Relaxed structures: Fe6SnBi

In Fe6SnBi, a fraction x of the Sn atoms was replaced by Pb. Every composition used one cell of 16 atoms with 2 of these sites, and the atoms and the lattice relaxed.

Fe6SnBi (P-6m2), spin-polarized, relaxed in PBEsol (VASP):
{"group": "P-6m2", "cell": {"a": 5.523, "c": 4.249}, "sites": [["Bi", "1c", "1/3", "2/3", 0], ["Fe", "3j", 0.3699, 0.185, 0], ["Fe", "3k", 0.5219, 0.0437, 0.5], ["Sn", "1b", 0, 0, 0.5]]}

Fe6PbBi (P-6m2), spin-polarized, relaxed in PBEsol (VASP):
{"group": "P-6m2", "cell": {"a": 5.649, "c": 4.234}, "sites": [["Bi", "1c", "1/3", "2/3", 0], ["Fe", "3j", 0.3819, 0.191, 0], ["Fe", "3k", 0.5246, 0.0493, 0.5], ["Pb", "1b", 0, 0, 0.5]]}
